Relaxed structures: SnGe3

Biaxial strain was applied to SnGe3 in the (0001) plane. Positive strain is tensile. Indices refer to the conventional cell of the ordered crystal (R3m). On the cubic axes of the simpler crystal in which Ge and Sn aren't told apart, (0001) is of the type {111}. The atoms and the rest of the lattice relaxed, so that the only stress is the imposed one.

SnGe3 (R3m), relaxed in vdW-DF2 (VASP):
{"group": "R3m", "cell": {"a": 4.387, "c": 21.544}, "sites": [["Ge", "3a", 0, 0, 0.0043], ["Ge", "3a", 0, 0, 0.3755], ["Ge", "3a", 0, 0, 0.4952], ["Sn", "3a", 0, 0, 0.8751]]}

SnGe3 (R3m), relaxed in revTPSS (VASP):
{"group": "R3m", "cell": {"a": 4.102, "c": 20.172}, "sites": [["Ge", "3a", 0, 0, 0.5056], ["Ge", "3a", 0, 0, 0.6252], ["Ge", "3a", 0, 0, 0.995], ["Sn", "3a", 0, 0, 0.1242]]}

SnGe3 (R3m), +0.5% biaxial strain in the (0001) plane, relaxed in r2SCAN (VASP):
{"group": "R3m", "cell": {"a": 4.2, "c": 20.458}, "sites": [["Ge", "3a", 0, 0, 0.0047], ["Ge", "3a", 0, 0, 0.3751], ["Ge", "3a", 0, 0, 0.4953], ["Sn", "3a", 0, 0, 0.8749]]}

SnGe3 (R3m), +0.5% biaxial strain in the (0001) plane, relaxed in vdW-DF2 (VASP):
{"group": "R3m", "cell": {"a": 4.409, "c": 21.504}, "sites": [["Ge", "3a", 0, 0, 0.0044], ["Ge", "3a", 0, 0, 0.3754], ["Ge", "3a", 0, 0, 0.4954], ["Sn", "3a", 0, 0, 0.8749]]}

SnGe3 (R3m), +1% biaxial strain in the (0001) plane, relaxed in r2SCAN (VASP):
{"group": "R3m", "cell": {"a": 4.221, "c": 20.417}, "sites": [["Ge", "3a", 0, 0, 0.0048], ["Ge", "3a", 0, 0, 0.375], ["Ge", "3a", 0, 0, 0.4955], ["Sn", "3a", 0, 0, 0.8747]]}

SnGe3 (R3m), +1% biaxial strain in the (0001) plane, relaxed in vdW-DF2 (VASP):
{"group": "R3m", "cell": {"a": 4.431, "c": 21.463}, "sites": [["Ge", "3a", 0, 0, 0.0045], ["Ge", "3a", 0, 0, 0.3753], ["Ge", "3a", 0, 0, 0.4956], ["Sn", "3a", 0, 0, 0.8747]]}

SnGe3 (R3m), +1.5% biaxial strain in the (0001) plane, relaxed in r2SCAN (VASP):
{"group": "R3m", "cell": {"a": 4.242, "c": 20.379}, "sites": [["Ge", "3a", 0, 0, 0.5043], ["Ge", "3a", 0, 0, 0.6251], ["Ge", "3a", 0, 0, 0.9951], ["Sn", "3a", 0, 0, 0.1255]]}

SnGe3 (R3m), +1.5% biaxial strain in the (0001) plane, relaxed in PBEsol (Quantum ESPRESSO):
{"group": "R3m", "cell": {"a": 4.233, "c": 20.338}, "sites": [["Ge", "3a", 0, 0, 0.5044], ["Ge", "3a", 0, 0, 0.6253], ["Ge", "3a", 0, 0, 0.995], ["Sn", "3a", 0, 0, 0.1254]]}

SnGe3 (R3m), +1.5% biaxial strain in the (0001) plane, relaxed in vdW-DF2 (VASP):
{"group": "R3m", "cell": {"a": 4.453, "c": 21.425}, "sites": [["Ge", "3a", 0, 0, 0.5042], ["Ge", "3a", 0, 0, 0.6248], ["Ge", "3a", 0, 0, 0.9954], ["Sn", "3a", 0, 0, 0.1255]]}

SnGe3 (R3m), +1.5% biaxial strain in the (0001) plane, relaxed in revTPSS (VASP):
{"group": "R3m", "cell": {"a": 4.164, "c": 19.998}, "sites": [["Ge", "3a", 0, 0, 0.0055], ["Ge", "3a", 0, 0, 0.3743], ["Ge", "3a", 0, 0, 0.4952], ["Sn", "3a", 0, 0, 0.8749]]}

SnGe3 (R3m), +1.5% biaxial strain in the (0001) plane, other dimensions held, relaxed in r2SCAN (VASP):
{"group": "R3m", "cell": {"a": 4.242, "c": 20.499}, "sites": [["Ge", "3a", 0, 0, 0.5045], ["Ge", "3a", 0, 0, 0.6249], ["Ge", "3a", 0, 0, 0.9952], ["Sn", "3a", 0, 0, 0.1254]]}

SnGe3 (R3m), +1.5% biaxial strain in the (0001) plane, other dimensions held, relaxed in PBEsol (Quantum ESPRESSO):
{"group": "R3m", "cell": {"a": 4.233, "c": 20.479}, "sites": [["Ge", "3a", 0, 0, 0.5045], ["Ge", "3a", 0, 0, 0.6251], ["Ge", "3a", 0, 0, 0.9952], ["Sn", "3a", 0, 0, 0.1252]]}

SnGe3 (R3m), +1.5% biaxial strain in the (0001) plane, other dimensions held, relaxed in vdW-DF2 (VASP):
{"group": "R3m", "cell": {"a": 4.453, "c": 21.543}, "sites": [["Ge", "3a", 0, 0, 0.5044], ["Ge", "3a", 0, 0, 0.6247], ["Ge", "3a", 0, 0, 0.9956], ["Sn", "3a", 0, 0, 0.1254]]}
